Relaxed structures: Ba2NiCu3Si2

In Ba2NiCu3Si2, every Cu atom was replaced by Li, Zn or Ag. Each began in the structure of Ba2NiCu3Si2, and the atoms and the lattice relaxed within its symmetry.

Ba2NiCu3Si2 (P3m1), relaxed in PBEsol (our DFT code):
{"group": "P3m1", "cell": {"a": 4.099, "c": 11.129}, "sites": [["Ba", "1a", 0, 0, 0.0006], ["Ba", "1b", "1/3", "2/3", 0.4925], ["Cu", "1a", 0, 0, 0.717], ["Cu", "1b", "1/3", "2/3", 0.215], ["Cu", "1b", "1/3", "2/3", 0.7779], ["Ni", "1a", 0, 0, 0.2745], ["Si", "1c", "2/3", "1/3", 0.255], ["Si", "1c", "2/3", "1/3", 0.7477]]}

Ba2NiCu3Si2 (P3m1), relaxed in SG4 (VASP):
{"group": "P3m1", "cell": {"a": 4.108, "c": 11.097}, "sites": [["Ba", "1a", 0, 0, 0.0007], ["Ba", "1b", "1/3", "2/3", 0.4925], ["Cu", "1a", 0, 0, 0.7167], ["Cu", "1b", "1/3", "2/3", 0.215], ["Cu", "1b", "1/3", "2/3", 0.7781], ["Ni", "1a", 0, 0, 0.2747], ["Si", "1c", "2/3", "1/3", 0.2548], ["Si", "1c", "2/3", "1/3", 0.7477]]}

Ba2NiCu3Si2 (P3m1), relaxed in r2SCAN+rVV10 (our DFT code):
{"group": "P3m1", "cell": {"a": 4.116, "c": 11.205}, "sites": [["Ba", "1a", 0, 0, 0.0009], ["Ba", "1b", "1/3", "2/3", 0.4923], ["Cu", "1a", 0, 0, 0.7185], ["Cu", "1b", "1/3", "2/3", 0.2158], ["Cu", "1b", "1/3", "2/3", 0.7767], ["Ni", "1a", 0, 0, 0.2741], ["Si", "1c", "2/3", "1/3", 0.2543], ["Si", "1c", "2/3", "1/3", 0.7476]]}

Ba2NiCu3Si2 (P3m1), relaxed in HSE06 (our DFT code):
{"group": "P3m1", "cell": {"a": 4.177, "c": 11.183}, "sites": [["Ba", "1a", 0, 0, 0.0021], ["Ba", "1b", "1/3", "2/3", 0.4909], ["Cu", "1a", 0, 0, 0.7198], ["Cu", "1b", "1/3", "2/3", 0.2172], ["Cu", "1b", "1/3", "2/3", 0.7752], ["Ni", "1a", 0, 0, 0.2727], ["Si", "1c", "2/3", "1/3", 0.2541], ["Si", "1c", "2/3", "1/3", 0.7481]]}

Ba2NiLi3Si2 (P3m1), relaxed in PBEsol (our DFT code):
{"group": "P3m1", "cell": {"a": 4.309, "c": 10.813}, "sites": [["Ba", "1a", 0, 0, 0.999], ["Ba", "1b", "1/3", "2/3", 0.4869], ["Li", "1a", 0, 0, 0.7098], ["Li", "1b", "1/3", "2/3", 0.2129], ["Li", "1b", "1/3", "2/3", 0.7816], ["Ni", "1a", 0, 0, 0.2763], ["Si", "1c", "2/3", "1/3", 0.261], ["Si", "1c", "2/3", "1/3", 0.7525]]}

Ba2NiLi3Si2 (P3m1), relaxed in SG4 (VASP):
{"group": "P3m1", "cell": {"a": 4.31, "c": 10.798}, "sites": [["Ba", "1a", 0, 0, 0.9988], ["Ba", "1b", "1/3", "2/3", 0.4871], ["Li", "1a", 0, 0, 0.7089], ["Li", "1b", "1/3", "2/3", 0.2123], ["Li", "1b", "1/3", "2/3", 0.7821], ["Ni", "1a", 0, 0, 0.277], ["Si", "1c", "2/3", "1/3", 0.2611], ["Si", "1c", "2/3", "1/3", 0.753]]}

Ba2NiLi3Si2 (P3m1), relaxed in r2SCAN+rVV10 (our DFT code):
{"group": "P3m1", "cell": {"a": 4.343, "c": 10.899}, "sites": [["Ba", "1a", 0, 0, 0.9983], ["Ba", "1b", "1/3", "2/3", 0.4879], ["Li", "1a", 0, 0, 0.713], ["Li", "1b", "1/3", "2/3", 0.2159], ["Li", "1b", "1/3", "2/3", 0.7784], ["Ni", "1a", 0, 0, 0.275], ["Si", "1c", "2/3", "1/3", 0.2587], ["Si", "1c", "2/3", "1/3", 0.7529]]}

Ba2NiZn3Si2 (P3m1), relaxed in PBEsol (our DFT code):
{"group": "P3m1", "cell": {"a": 4.165, "c": 11.655}, "sites": [["Ba", "1a", 0, 0, 0.0003], ["Ba", "1b", "1/3", "2/3", 0.4915], ["Ni", "1a", 0, 0, 0.2658], ["Si", "1c", "2/3", "1/3", 0.2777], ["Si", "1c", "2/3", "1/3", 0.7164], ["Zn", "1a", 0, 0, 0.6988], ["Zn", "1b", "1/3", "2/3", 0.2135], ["Zn", "1b", "1/3", "2/3", 0.8161]]}

Ba2NiZn3Si2 (P3m1), relaxed in SG4 (VASP):
{"group": "P3m1", "cell": {"a": 4.173, "c": 11.592}, "sites": [["Ba", "1a", 0, 0, 0], ["Ba", "1b", "1/3", "2/3", 0.4916], ["Ni", "1a", 0, 0, 0.2663], ["Si", "1c", "2/3", "1/3", 0.2767], ["Si", "1c", "2/3", "1/3", 0.7209], ["Zn", "1a", 0, 0, 0.697], ["Zn", "1b", "1/3", "2/3", 0.2127], ["Zn", "1b", "1/3", "2/3", 0.8148]]}

Ba2NiZn3Si2 (P3m1), relaxed in r2SCAN+rVV10 (our DFT code):
{"group": "P3m1", "cell": {"a": 4.176, "c": 11.823}, "sites": [["Ba", "1a", 0, 0, 0.0005], ["Ba", "1b", "1/3", "2/3", 0.492], ["Ni", "1a", 0, 0, 0.2649], ["Si", "1c", "2/3", "1/3", 0.2759], ["Si", "1c", "2/3", "1/3", 0.712], ["Zn", "1a", 0, 0, 0.702], ["Zn", "1b", "1/3", "2/3", 0.2161], ["Zn", "1b", "1/3", "2/3", 0.8166]]}

Ba2NiAg3Si2 (P3m1), relaxed in PBEsol (our DFT code):
{"group": "P3m1", "cell": {"a": 4.348, "c": 11.261}, "sites": [["Ag", "1a", 0, 0, 0.6967], ["Ag", "1b", "1/3", "2/3", 0.205], ["Ag", "1b", "1/3", "2/3", 0.7977], ["Ba", "1a", 0, 0, 0.0027], ["Ba", "1b", "1/3", "2/3", 0.4879], ["Ni", "1a", 0, 0, 0.2769], ["Si", "1c", "2/3", "1/3", 0.2649], ["Si", "1c", "2/3", "1/3", 0.7483]]}

Ba2NiAg3Si2 (P3m1), relaxed in SG4 (VASP):
{"group": "P3m1", "cell": {"a": 4.352, "c": 11.239}, "sites": [["Ag", "1a", 0, 0, 0.6976], ["Ag", "1b", "1/3", "2/3", 0.2052], ["Ag", "1b", "1/3", "2/3", 0.7969], ["Ba", "1a", 0, 0, 0.0028], ["Ba", "1b", "1/3", "2/3", 0.4878], ["Ni", "1a", 0, 0, 0.2772], ["Si", "1c", "2/3", "1/3", 0.2641], ["Si", "1c", "2/3", "1/3", 0.7485]]}

Ba2NiAg3Si2 (P3m1), relaxed in r2SCAN+rVV10 (our DFT code):
{"group": "P3m1", "cell": {"a": 4.38, "c": 11.292}, "sites": [["Ag", "1a", 0, 0, 0.6976], ["Ag", "1b", "1/3", "2/3", 0.2049], ["Ag", "1b", "1/3", "2/3", 0.7971], ["Ba", "1a", 0, 0, 0.0029], ["Ba", "1b", "1/3", "2/3", 0.4878], ["Ni", "1a", 0, 0, 0.2764], ["Si", "1c", "2/3", "1/3", 0.2644], ["Si", "1c", "2/3", "1/3", 0.7491]]}

Ba2NiAg3Si2 (P3m1), relaxed in HSE06 (our DFT code):
{"group": "P3m1", "cell": {"a": 4.428, "c": 11.356}, "sites": [["Ag", "1a", 0, 0, 0.7], ["Ag", "1b", "1/3", "2/3", 0.2068], ["Ag", "1b", "1/3", "2/3", 0.794], ["Ba", "1a", 0, 0, 0.0037], ["Ba", "1b", "1/3", "2/3", 0.4866], ["Ni", "1a", 0, 0, 0.2738], ["Si", "1c", "2/3", "1/3", 0.264], ["Si", "1c", "2/3", "1/3", 0.7513]]}

Ba2NiAg3Si2 (P3m1), held on the lattice of Ba2NiCu3Si2, relaxed in r2SCAN (our DFT code):
{"group": "P3m1", "cell": {"a": 4.131, "c": 11.283}, "sites": [["Ag", "1a", 0, 0, 0.6847], ["Ag", "1b", "1/3", "2/3", 0.1971], ["Ag", "1b", "1/3", "2/3", 0.8073], ["Ba", "1a", 0, 0, 0.0014], ["Ba", "1b", "1/3", "2/3", 0.4868], ["Ni", "1a", 0, 0, 0.2824], ["Si", "1c", "2/3", "1/3", 0.272], ["Si", "1c", "2/3", "1/3", 0.7484]]}

Ba2NiAg3Si2 (P3m1), held on the lattice of Ba2NiCu3Si2, relaxed in PBEsol (our DFT code):
{"group": "P3m1", "cell": {"a": 4.099, "c": 11.129}, "sites": [["Ag", "1a", 0, 0, 0.6831], ["Ag", "1b", "1/3", "2/3", 0.1958], ["Ag", "1b", "1/3", "2/3", 0.8085], ["Ba", "1a", 0, 0, 0.0017], ["Ba", "1b", "1/3", "2/3", 0.4865], ["Ni", "1a", 0, 0, 0.2842], ["Si", "1c", "2/3", "1/3", 0.2727], ["Si", "1c", "2/3", "1/3", 0.7477]]}

Ba2NiAg3Si2 (P3m1), held on the lattice of Ba2NiCu3Si2, relaxed in SG4 (VASP):
{"group": "P3m1", "cell": {"a": 4.108, "c": 11.098}, "sites": [["Ag", "1a", 0, 0, 0.6841], ["Ag", "1b", "1/3", "2/3", 0.1962], ["Ag", "1b", "1/3", "2/3", 0.8076], ["Ba", "1a", 0, 0, 0.0016], ["Ba", "1b", "1/3", "2/3", 0.4866], ["Ni", "1a", 0, 0, 0.2842], ["Si", "1c", "2/3", "1/3", 0.2719], ["Si", "1c", "2/3", "1/3", 0.7478]]}

Ba2NiAg3Si2 (P3m1), held on the lattice of Ba2NiCu3Si2, relaxed in r2SCAN+rVV10 (our DFT code):
{"group": "P3m1", "cell": {"a": 4.116, "c": 11.206}, "sites": [["Ag", "1a", 0, 0, 0.684], ["Ag", "1b", "1/3", "2/3", 0.1963], ["Ag", "1b", "1/3", "2/3", 0.808], ["Ba", "1a", 0, 0, 0.0015], ["Ba", "1b", "1/3", "2/3", 0.487], ["Ni", "1a", 0, 0, 0.2829], ["Si", "1c", "2/3", "1/3", 0.2721], ["Si", "1c", "2/3", "1/3", 0.7483]]}
